Relaxed structures: Cu3VSe4

The crystal structure of Cu3VSe4 was changed from Imm2 to Pmn21, P-43m or Cmm2. The composition was held, and the atoms and the lattice relaxed within each structure's symmetry.

Cu3VSe4 (Imm2), relaxed in r2SCAN (VASP):
{"group": "Imm2", "cell": {"a": 7.701, "b": 7.9, "c": 10.988}, "sites": [["Cu", "2a", 0, 0, 0.2563], ["Cu", "2a", 0, 0, 0.4932], ["Cu", "8e", 0.2484, 0.262, 0.754], ["Se", "4c", 0.2338, 0.5, 0.8837], ["Se", "4c", 0.2482, 0.5, 0.3741], ["Se", "4d", 0, 0.2435, 0.6256], ["Se", "4d", 0, 0.2476, 0.1152], ["V", "2a", 0, 0, 0.0011], ["V", "2a", 0, 0, 0.7464]]}

Cu3VSe4 (Pmn21), relaxed in r2SCAN (VASP):
{"group": "Pmn2_1", "cell": {"a": 7.703, "b": 6.682, "c": 6.471}, "sites": [["Cu", "2a", 0, 0.8412, 0.9992], ["Cu", "4b", 0.248, 0.6717, 0.5035], ["Se", "2a", 0, 0.1728, 0.8484], ["Se", "2a", 0, 0.847, 0.3694], ["Se", "4b", 0.2475, 0.334, 0.373], ["V", "2a", 0, 0.1717, 0.492]]}

Cu3VSe4 (Pmn21), relaxed in PBEsol (GPAW):
{"group": "Pmn2_1", "cell": {"a": 7.64, "b": 6.628, "c": 6.445}, "sites": [["Cu", "2a", 0, 0.8422, 0.0008], ["Cu", "4b", 0.2496, 0.6716, 0.5045], ["Se", "2a", 0, 0.1724, 0.8476], ["Se", "2a", 0, 0.8435, 0.3691], ["Se", "4b", 0.2493, 0.3346, 0.3726], ["V", "2a", 0, 0.1708, 0.4903]]}

Cu3VSe4 (P-43m), started as P-43m, relaxed in r2SCAN (VASP):
{"group": "P-43m", "cell": {"a": 5.585}, "sites": [["Cu", "3c", 0, 0.5, 0.5], ["Se", "4e", 0.2573, 0.2573, 0.2573], ["V", "1b", 0.5, 0.5, 0.5]]}
